Cs2AgTlCl4F2 (I4/mmm)

This crystal was modelled from Cs2AgTlF6 (Fm-3m) by replacing 66.7% of the F by Cl in an ordered pattern.

How was it computed?
The geometry is from r2SCAN (our DFT code, 500 eV cutoff) under symmetry constraints. Single-point runs followed with G0W0@HSE06 (VASP). Values from PBEsol (our DFT code) follow a separate relaxation.

Computing times, on virtual CPUs of a shared Intel Xeon server
Method | k-points | One run
r2SCAN (our DFT code) | 5×5×5 | 2.6 min on 1 CPU
PBEsol (our DFT code) | 5×5×5 | 80 s on 1 CPU
r2SCAN+SOC (our DFT code) | 5×5×5 | 4.6 min on 2 CPUs
HSE06 (VASP) | 3×3×3 | not given
r2SCANh (our DFT code) | 3×3×3 | 1.9 min on 2 CPUs
G0W0@HSE06 (VASP) | 2×2×2 | not given
evGW@r2SCAN (VASP) | 2×2×2 | not given
One run is the wall time to compute the 10-atom cell from scratch, at fixed geometry with those k-points, plus any analysis of its bands, orbitals and charges, which differs between methods. Semilocal runs correct the energies, forces and stresses of r2SCANh (our DFT code) for a coarse k-mesh, and a single run's time leaves them out.

A machine-learned potential finds that this structure, once disturbed, distorts and gains at least 10 meV per atom. The G0W0@HSE06 gap is rough, as its basis and k-mesh aren't fully converged. Spin-orbit coupling is left out of the properties listed below, though the crystal holds Tl.

Where are the atoms?
data_Cs2AgTlCl4F2
_symmetry_space_group_name_H-M 'I4/mmm'
_symmetry_Int_Tables_number 139
_cell_length_a 7.524
_cell_length_b 7.524
_cell_length_c 9.32
_cell_angle_alpha 90
_cell_angle_beta 90
_cell_angle_gamma 90
loop_
_atom_site_label
_atom_site_fract_x
_atom_site_fract_y
_atom_site_fract_z
F1 0 0 0.232
Cl1 0.2485 0.2485 0
Ag1 0 0 0.5
Cs1 0 0.5 0.25
Tl1 0 0 0

What does the calculation predict?
Method | Band gap (eV) | Formation energy (eV/atom) | Volume per atom (Å³) | Harmonic-mean electron mass (m_e)
r2SCAN | 0.53 | −1.739 | 26.38 | 0.352
G0W0@HSE06 | 2.27 | n/a | n/a | n/a
PBEsol | 0.00 | −1.537 | 25.55 | n/a

In r2SCAN the gap is direct; the valence edge is mainly Cl p and Ag d; the conduction edge is mainly Tl s and Ag s. evGW@r2SCAN tends to overestimate gaps. The self-consistent evGW@r2SCAN in the program VASP gives a band gap of 2.39 eV. GAM in the program VASP disagrees on the volume per atom, giving 28.31 Å³.

What is known of its stability?
At 0 K, r2SCAN finds it unstable, with imaginary vibration at the zone centre (down to 40i cm⁻¹).